Computed properties of CoCuSn2 (Pmn21)

This crystal was modelled from CoCuGe2 (Pmn21; itself made from NiSi by substitution) by replacing Ge by Sn.

How was it computed?
GPAW relaxed the cell in PBE, with GPAW's PBE PAW data sets, plane waves to 650 eV, Gaussian smearing of 0.1 eV. A copy was also relaxed with the machine-learned potential PET-OMat-S.

Computing times, on virtual CPUs of a shared server
Method | k-points | One run
PBE (GPAW) | 11×7×7 | 2.4 min on 8 CPUs
r2SCAN (GPAW) | 11×7×7 | 9.5 min on 8 CPUs
PET-OMat-S | n/a | 1 s on 1 CPU
One run is the wall time to compute the 8-atom cell from scratch, at fixed geometry with those k-points, plus any analysis of its bands, orbitals and charges, which differs between methods.

The cell's proportions changed by 30% as it relaxed. The density of states is a broadened average over interpolated bands, and can be 20% or more from the value at the Fermi level itself. The properties listed below are for a state with no moment on Co.

What does the calculation predict?
Property | PBE | PET-OMat-S
Formation energy (eV/atom) | 0.037 | 0.024
Volume per atom (Å³) | 17.16 | 17.20
Bulk modulus (GPa) | n/a | 94
Density of states at E_F (states/eV per atom) | 0.50 | n/a

It has no band gap in PBE, and the states at the Fermi level are mainly Co d. Local-orbital PBE in the program CP2K disagrees on the formation energy, giving 0.181 eV/atom.

What is known of its stability?
At 0 K, PET-OMat-S finds no imaginary vibration in a supercell of 64 atoms. In PBE it is unstable against its elements.

Where are the atoms?
The crystal is orthorhombic (Pmn21). Its primitive cell in fractional coordinates:
a, b, c = 3.965, 6.413, 5.398 Å; α, β, γ = 90°, 90°, 90°
Co 0 0.2661 0.649
Co 0.5 0.7339 0.149
Cu 0.5 0.2112 0.3536
Cu 0 0.7888 0.8536
Sn 0 0.9188 0.3748
Sn 0.5 0.5686 0.6226
Sn 0 0.4314 0.1226
Sn 0.5 0.0812 0.8748